Relaxed structures: Li2BaMg2Si2

In Li2BaMg2Si2, one Li atom in 14 was replaced by Ga, Cd or Au. All runs used one cell of 49 atoms, in which the atoms and the lattice relaxed.

Li2BaMg2Si2 (R-3m), relaxed in r2SCAN:
{"group": "R-3m", "cell": {"a": 4.568, "c": 26.184}, "sites": [["Ba", "3a", 0, 0, 0], ["Li", "6c", 0, 0, 0.4302], ["Mg", "6c", 0, 0, 0.1357], ["Si", "6c", 0, 0, 0.2413]]}

Li2BaMg2Si2 (R-3m), relaxed in r2SCAN+SOC:
{"group": "R-3m", "cell": {"a": 4.568, "c": 26.181}, "sites": [["Ba", "3a", 0, 0, 0], ["Li", "6c", 0, 0, 0.4302], ["Mg", "6c", 0, 0, 0.1357], ["Si", "6c", 0, 0, 0.2413]]}

Li2BaMg2Si2 (R-3m), relaxed in HSE06:
{"group": "R-3m", "cell": {"a": 4.559, "c": 26.106}, "sites": [["Ba", "3a", 0, 0, 0], ["Li", "6c", 0, 0, 0.4303], ["Mg", "6c", 0, 0, 0.1355], ["Si", "6c", 0, 0, 0.2415]]}

Ga substituting for Li in Li2BaMg2Si2 (R-3m), 1 in 14, relaxed in r2SCAN:
{"group": "R3", "cell": {"a": 12.031, "c": 26.352}, "sites": [["Ba", "3a", 0, 0, 0.8566], ["Ba", "9b", 0.0462, 0.2328, 0.5244], ["Ba", "9b", 0.1443, 0.7164, 0.8569], ["Ga", "3a", 0, 0, 0.4469], ["Li", "3a", 0, 0, 0.2886], ["Li", "9b", 0.0462, 0.2381, 0.9526], ["Li", "9b", 0.0505, 0.2414, 0.0938], ["Li", "9b", 0.1424, 0.7135, 0.2875], ["Li", "9b", 0.1434, 0.7171, 0.4266], ["Mg", "3a", 0, 0, 0.7221], ["Mg", "3a", 0, 0, 0.9912], ["Mg", "9b", 0.0458, 0.2369, 0.6596], ["Mg", "9b", 0.0463, 0.234, 0.3867], ["Mg", "9b", 0.1417, 0.7151, 0.9914], ["Mg", "9b", 0.1474, 0.7182, 0.7195], ["Si", "3a", 0, 0, 0.0974], ["Si", "3a", 0, 0, 0.6182], ["Si", "9b", 0.0482, 0.2379, 0.2825], ["Si", "9b", 0.0498, 0.2402, 0.765], ["Si", "9b", 0.1428, 0.7142, 0.6153], ["Si", "9b", 0.1464, 0.7126, 0.0977]]}

Ga substituting for Li in Li2BaMg2Si2 (R-3m), 1 in 14, relaxed in PBEsol:
{"group": "R3", "cell": {"a": 11.947, "c": 25.979}, "sites": [["Ba", "3a", 0, 0, 0.8566], ["Ba", "9b", 0.0466, 0.2347, 0.5243], ["Ba", "9b", 0.1442, 0.7159, 0.857], ["Ga", "3a", 0, 0, 0.4459], ["Li", "3a", 0, 0, 0.289], ["Li", "9b", 0.0466, 0.2381, 0.9527], ["Li", "9b", 0.0507, 0.2413, 0.094], ["Li", "9b", 0.1425, 0.7136, 0.287], ["Li", "9b", 0.1434, 0.7169, 0.4267], ["Mg", "3a", 0, 0, 0.7218], ["Mg", "3a", 0, 0, 0.9912], ["Mg", "9b", 0.046, 0.237, 0.6593], ["Mg", "9b", 0.0464, 0.2348, 0.3867], ["Mg", "9b", 0.1415, 0.7148, 0.9915], ["Mg", "9b", 0.1476, 0.7183, 0.7197], ["Si", "3a", 0, 0, 0.0992], ["Si", "3a", 0, 0, 0.6157], ["Si", "9b", 0.048, 0.2378, 0.281], ["Si", "9b", 0.0497, 0.2401, 0.7666], ["Si", "9b", 0.1428, 0.7143, 0.6138], ["Si", "9b", 0.1462, 0.7124, 0.0999]]}

Ga substituting for Li in Li2BaMg2Si2 (R-3m), 1 in 14, relaxed in r2SCAN+SOC:
{"group": "R3", "cell": {"a": 12.03, "c": 26.353}, "sites": [["Ba", "3a", 0, 0, 0.428], ["Ba", "9b", 0.0461, 0.2329, 0.0958], ["Ba", "9b", 0.1442, 0.7164, 0.4283], ["Ga", "3a", 0, 0, 0.0183], ["Li", "3a", 0, 0, 0.8599], ["Li", "9b", 0.0463, 0.2381, 0.5241], ["Li", "9b", 0.0505, 0.2413, 0.6654], ["Li", "9b", 0.1425, 0.7135, 0.8589], ["Li", "9b", 0.1434, 0.7171, 0.9981], ["Mg", "3a", 0, 0, 0.2935], ["Mg", "3a", 0, 0, 0.5627], ["Mg", "9b", 0.0458, 0.2369, 0.231], ["Mg", "9b", 0.0463, 0.234, 0.9581], ["Mg", "9b", 0.1416, 0.715, 0.5628], ["Mg", "9b", 0.1474, 0.7182, 0.2909], ["Si", "3a", 0, 0, 0.1896], ["Si", "3a", 0, 0, 0.6689], ["Si", "9b", 0.0482, 0.2379, 0.854], ["Si", "9b", 0.0498, 0.2401, 0.3365], ["Si", "9b", 0.1428, 0.7143, 0.1868], ["Si", "9b", 0.1464, 0.7126, 0.6691]]}

Ga substituting for Li in Li2BaMg2Si2 (R-3m), 1 in 14, relaxed in HSE06:
{"group": "R3", "cell": {"a": 12.009, "c": 26.276}, "sites": [["Ba", "3a", 0, 0, 0.2863], ["Ba", "9b", 0.0499, 0.8113, 0.9525], ["Ba", "9b", 0.1465, 0.4335, 0.2852], ["Ga", "3a", 0, 0, 0.696], ["Li", "3a", 0, 0, 0.8535], ["Li", "9b", 0.0469, 0.8091, 0.522], ["Li", "9b", 0.0503, 0.8101, 0.3829], ["Li", "9b", 0.1415, 0.4285, 0.8568], ["Li", "9b", 0.1426, 0.4254, 0.7157], ["Mg", "3a", 0, 0, 0.1519], ["Mg", "3a", 0, 0, 0.4208], ["Mg", "9b", 0.0483, 0.8083, 0.8181], ["Mg", "9b", 0.0516, 0.8142, 0.0899], ["Mg", "9b", 0.1425, 0.4298, 0.1503], ["Mg", "9b", 0.1448, 0.4317, 0.4228], ["Si", "3a", 0, 0, 0.0451], ["Si", "3a", 0, 0, 0.5253], ["Si", "9b", 0.046, 0.8125, 0.7113], ["Si", "9b", 0.0476, 0.8096, 0.1946], ["Si", "9b", 0.143, 0.4265, 0.0443], ["Si", "9b", 0.1436, 0.4288, 0.5273]]}

Cd substituting for Li in Li2BaMg2Si2 (R-3m), 1 in 14, relaxed in r2SCAN:
{"group": "R3", "cell": {"a": 12.081, "c": 26.275}, "sites": [["Ba", "3a", 0, 0, 0.4286], ["Ba", "9b", 0.0482, 0.2394, 0.0958], ["Ba", "9b", 0.1442, 0.7157, 0.4289], ["Cd", "3a", 0, 0, 0.0037], ["Li", "3a", 0, 0, 0.8594], ["Li", "9b", 0.0472, 0.2382, 0.5256], ["Li", "9b", 0.048, 0.238, 0.6661], ["Li", "9b", 0.143, 0.7149, 0.8581], ["Li", "9b", 0.1438, 0.7144, 0.9986], ["Mg", "3a", 0, 0, 0.2925], ["Mg", "3a", 0, 0, 0.5636], ["Mg", "9b", 0.048, 0.2427, 0.9581], ["Mg", "9b", 0.0483, 0.2368, 0.2304], ["Mg", "9b", 0.1423, 0.714, 0.5639], ["Mg", "9b", 0.1464, 0.7171, 0.2917], ["Si", "3a", 0, 0, 0.1872], ["Si", "3a", 0, 0, 0.6696], ["Si", "9b", 0.0476, 0.2381, 0.8539], ["Si", "9b", 0.0488, 0.2389, 0.3363], ["Si", "9b", 0.1402, 0.7143, 0.6704], ["Si", "9b", 0.1425, 0.7139, 0.1872]]}

Cd substituting for Li in Li2BaMg2Si2 (R-3m), 1 in 14, relaxed in PBEsol:
{"group": "R3", "cell": {"a": 11.995, "c": 25.916}, "sites": [["Ba", "3a", 0, 0, 0.4286], ["Ba", "9b", 0.0483, 0.2396, 0.0956], ["Ba", "9b", 0.1443, 0.7156, 0.429], ["Cd", "3a", 0, 0, 0.0034], ["Li", "3a", 0, 0, 0.8596], ["Li", "9b", 0.0472, 0.2383, 0.5255], ["Li", "9b", 0.0481, 0.238, 0.6663], ["Li", "9b", 0.143, 0.7149, 0.8577], ["Li", "9b", 0.1439, 0.7145, 0.9988], ["Mg", "3a", 0, 0, 0.2925], ["Mg", "3a", 0, 0, 0.5635], ["Mg", "9b", 0.0479, 0.243, 0.9582], ["Mg", "9b", 0.0484, 0.2368, 0.2302], ["Mg", "9b", 0.1422, 0.7138, 0.564], ["Mg", "9b", 0.1462, 0.7169, 0.2918], ["Si", "3a", 0, 0, 0.1854], ["Si", "3a", 0, 0, 0.6713], ["Si", "9b", 0.0475, 0.2381, 0.8524], ["Si", "9b", 0.0489, 0.2389, 0.3379], ["Si", "9b", 0.14, 0.7142, 0.6723], ["Si", "9b", 0.1425, 0.7139, 0.1855]]}

Cd substituting for Li in Li2BaMg2Si2 (R-3m), 1 in 14, relaxed in r2SCAN+SOC:
{"group": "R3", "cell": {"a": 12.082, "c": 26.27}, "sites": [["Ba", "3a", 0, 0, 0.4286], ["Ba", "9b", 0.0482, 0.2394, 0.0958], ["Ba", "9b", 0.1441, 0.7156, 0.4289], ["Cd", "3a", 0, 0, 0.0034], ["Li", "3a", 0, 0, 0.8594], ["Li", "9b", 0.0472, 0.2382, 0.5257], ["Li", "9b", 0.048, 0.238, 0.6661], ["Li", "9b", 0.1431, 0.7149, 0.8581], ["Li", "9b", 0.1439, 0.7144, 0.9986], ["Mg", "3a", 0, 0, 0.2925], ["Mg", "3a", 0, 0, 0.5636], ["Mg", "9b", 0.048, 0.2429, 0.9582], ["Mg", "9b", 0.0483, 0.2368, 0.2304], ["Mg", "9b", 0.1423, 0.714, 0.5639], ["Mg", "9b", 0.1464, 0.7171, 0.2917], ["Si", "3a", 0, 0, 0.1872], ["Si", "3a", 0, 0, 0.6696], ["Si", "9b", 0.0476, 0.2381, 0.8539], ["Si", "9b", 0.0488, 0.2389, 0.3363], ["Si", "9b", 0.1403, 0.7142, 0.6704], ["Si", "9b", 0.1425, 0.7139, 0.1872]]}

Cd substituting for Li in Li2BaMg2Si2 (R-3m), 1 in 14, relaxed in HSE06:
{"group": "R3", "cell": {"a": 12.058, "c": 26.206}, "sites": [["Ba", "3a", 0, 0, 0.8572], ["Ba", "9b", 0.0485, 0.24, 0.5243], ["Ba", "9b", 0.1443, 0.7157, 0.8576], ["Cd", "3a", 0, 0, 0.4312], ["Li", "3a", 0, 0, 0.2882], ["Li", "9b", 0.0472, 0.2383, 0.9544], ["Li", "9b", 0.0479, 0.2377, 0.0947], ["Li", "9b", 0.1431, 0.715, 0.2866], ["Li", "9b", 0.1438, 0.7142, 0.4272], ["Mg", "3a", 0, 0, 0.7212], ["Mg", "3a", 0, 0, 0.992], ["Mg", "9b", 0.0482, 0.2443, 0.3868], ["Mg", "9b", 0.0487, 0.2368, 0.6586], ["Mg", "9b", 0.1423, 0.7139, 0.9925], ["Mg", "9b", 0.1464, 0.717, 0.7204], ["Si", "3a", 0, 0, 0.0985], ["Si", "3a", 0, 0, 0.6153], ["Si", "9b", 0.0475, 0.2381, 0.2822], ["Si", "9b", 0.049, 0.2388, 0.7651], ["Si", "9b", 0.1399, 0.7144, 0.0995], ["Si", "9b", 0.1425, 0.7139, 0.6154]]}

Au substituting for Li in Li2BaMg2Si2 (R-3m), 1 in 14, relaxed in r2SCAN:
{"group": "R3", "cell": {"a": 12.059, "c": 26.213}, "sites": [["Au", "3a", 0, 0, 0.7138], ["Ba", "3a", 0, 0, 0.2859], ["Ba", "9b", 0.0477, 0.8102, 0.9523], ["Ba", "9b", 0.1457, 0.4325, 0.2863], ["Li", "3a", 0, 0, 0.8528], ["Li", "9b", 0.047, 0.8093, 0.522], ["Li", "9b", 0.0485, 0.8104, 0.3825], ["Li", "9b", 0.1422, 0.4284, 0.8562], ["Li", "9b", 0.1424, 0.4276, 0.7159], ["Mg", "3a", 0, 0, 0.1507], ["Mg", "3a", 0, 0, 0.4215], ["Mg", "9b", 0.0482, 0.8082, 0.817], ["Mg", "9b", 0.0495, 0.8113, 0.089], ["Mg", "9b", 0.1417, 0.4289, 0.15], ["Mg", "9b", 0.1457, 0.4321, 0.4216], ["Si", "3a", 0, 0, 0.045], ["Si", "3a", 0, 0, 0.5262], ["Si", "9b", 0.0472, 0.8091, 0.7102], ["Si", "9b", 0.0478, 0.8097, 0.1939], ["Si", "9b", 0.1425, 0.4276, 0.0445], ["Si", "9b", 0.1432, 0.4286, 0.5268]]}

Au substituting for Li in Li2BaMg2Si2 (R-3m), 1 in 14, relaxed in PBEsol:
{"group": "R3", "cell": {"a": 11.962, "c": 25.896}, "sites": [["Au", "3a", 0, 0, 0.4289], ["Ba", "3a", 0, 0, 0.8571], ["Ba", "9b", 0.0467, 0.2345, 0.5234], ["Ba", "9b", 0.1436, 0.7141, 0.8573], ["Li", "3a", 0, 0, 0.2908], ["Li", "9b", 0.0472, 0.2383, 0.953], ["Li", "9b", 0.0482, 0.239, 0.0939], ["Li", "9b", 0.1428, 0.7139, 0.2873], ["Li", "9b", 0.1436, 0.7149, 0.4274], ["Mg", "3a", 0, 0, 0.7214], ["Mg", "3a", 0, 0, 0.9921], ["Mg", "9b", 0.0466, 0.2378, 0.6593], ["Mg", "9b", 0.0472, 0.2359, 0.3876], ["Mg", "9b", 0.1416, 0.7149, 0.9925], ["Mg", "9b", 0.1443, 0.7158, 0.7206], ["Si", "3a", 0, 0, 0.0995], ["Si", "3a", 0, 0, 0.6151], ["Si", "9b", 0.0479, 0.2382, 0.281], ["Si", "9b", 0.0481, 0.2391, 0.7667], ["Si", "9b", 0.1429, 0.7144, 0.614], ["Si", "9b", 0.1431, 0.7136, 0.101]]}

Au substituting for Li in Li2BaMg2Si2 (R-3m), 1 in 14, relaxed in r2SCAN+SOC:
{"group": "R3", "cell": {"a": 12.056, "c": 26.21}, "sites": [["Au", "3a", 0, 0, 0.7138], ["Ba", "3a", 0, 0, 0.2859], ["Ba", "9b", 0.0476, 0.8102, 0.9523], ["Ba", "9b", 0.1459, 0.4327, 0.2863], ["Li", "3a", 0, 0, 0.8526], ["Li", "9b", 0.047, 0.8093, 0.5219], ["Li", "9b", 0.0487, 0.8105, 0.3824], ["Li", "9b", 0.1422, 0.4283, 0.8563], ["Li", "9b", 0.1424, 0.4275, 0.7159], ["Mg", "3a", 0, 0, 0.1507], ["Mg", "3a", 0, 0, 0.4214], ["Mg", "9b", 0.0483, 0.8082, 0.8171], ["Mg", "9b", 0.0494, 0.8112, 0.089], ["Mg", "9b", 0.1417, 0.4289, 0.15], ["Mg", "9b", 0.1459, 0.4324, 0.4216], ["Si", "3a", 0, 0, 0.045], ["Si", "3a", 0, 0, 0.5262], ["Si", "9b", 0.047, 0.8096, 0.7101], ["Si", "9b", 0.0477, 0.8097, 0.1939], ["Si", "9b", 0.1425, 0.4275, 0.0444], ["Si", "9b", 0.1432, 0.4285, 0.5268]]}

Au substituting for Li in Li2BaMg2Si2 (R-3m), 1 in 14, relaxed in HSE06:
{"group": "R3", "cell": {"a": 12.041, "c": 26.127}, "sites": [["Au", "3a", 0, 0, 0.5718], ["Ba", "3a", 0, 0, 0.143], ["Ba", "9b", 0.0476, 0.8102, 0.8094], ["Ba", "9b", 0.1453, 0.4318, 0.1435], ["Li", "3a", 0, 0, 0.7096], ["Li", "9b", 0.0472, 0.8094, 0.3791], ["Li", "9b", 0.0483, 0.8104, 0.2397], ["Li", "9b", 0.1423, 0.4283, 0.7131], ["Li", "9b", 0.1425, 0.4279, 0.5731], ["Mg", "3a", 0, 0, 0.008], ["Mg", "3a", 0, 0, 0.2785], ["Mg", "9b", 0.0481, 0.8083, 0.6742], ["Mg", "9b", 0.0492, 0.8111, 0.9459], ["Mg", "9b", 0.1422, 0.4289, 0.0075], ["Mg", "9b", 0.1444, 0.4306, 0.2786], ["Si", "3a", 0, 0, 0.3838], ["Si", "3a", 0, 0, 0.9019], ["Si", "9b", 0.0473, 0.8088, 0.5669], ["Si", "9b", 0.0477, 0.8096, 0.0514], ["Si", "9b", 0.1426, 0.4277, 0.9014], ["Si", "9b", 0.1431, 0.4285, 0.3842]]}
